Relaxed structures: MoTe2

Biaxial strain was applied to a sheet of MoTe2 in its plane. Positive strain is tensile. Only the atoms relaxed in the strained cells.

A sheet of MoTe2, relaxed in PBEsol (GPAW):
6
Lattice="3.3591 0 0 0 6.3181 0 0 0 17.1241" pbc="T T F"
Te 2.519 0.485 6.511
Te 0.84 3.583 7.081
Mo 0.84 1.157 8.479
Mo 2.519 5.161 8.645
Te 2.519 2.735 10.043
Te 0.84 5.833 10.613

A sheet of MoTe2, -3% biaxial strain in its plane, relaxed in PBEsol (GPAW):
6
Lattice="3.2577 0 0 0 6.1291 0 0 0 17.1241" pbc="T T F"
Te 2.443 0.457 6.476
Te 0.814 3.475 7.018
Mo 0.814 1.129 8.48
Mo 2.443 5 8.644
Te 2.443 2.654 10.106
Te 0.814 5.672 10.648

A sheet of MoTe2, -1.5% biaxial strain in its plane, relaxed in PBEsol (GPAW):
6
Lattice="3.3081 0 0 0 6.2239 0 0 0 17.1241" pbc="T T F"
Te 2.481 0.471 6.494
Te 0.827 3.528 7.054
Mo 0.827 1.142 8.479
Mo 2.481 5.081 8.645
Te 2.481 2.696 10.07
Te 0.827 5.753 10.63

A sheet of MoTe2, +1.5% biaxial strain in its plane, relaxed in PBEsol (GPAW):
6
Lattice="3.4089 0 0 0 6.4134 0 0 0 17.1241" pbc="T T F"
Te 2.557 0.498 6.53
Te 0.852 3.64 7.105
Mo 0.852 1.173 8.48
Mo 2.557 5.24 8.644
Te 2.557 2.774 10.019
Te 0.852 5.915 10.594

A sheet of MoTe2, +3% biaxial strain in its plane, relaxed in PBEsol (GPAW):
6
Lattice="3.4592 0 0 0 6.5082 0 0 0 17.1241" pbc="T T F"
Te 2.594 0.509 6.548
Te 0.865 3.699 7.13
Mo 0.865 1.19 8.479
Mo 2.594 5.318 8.645
Te 2.594 2.809 9.994
Te 0.865 5.999 10.577
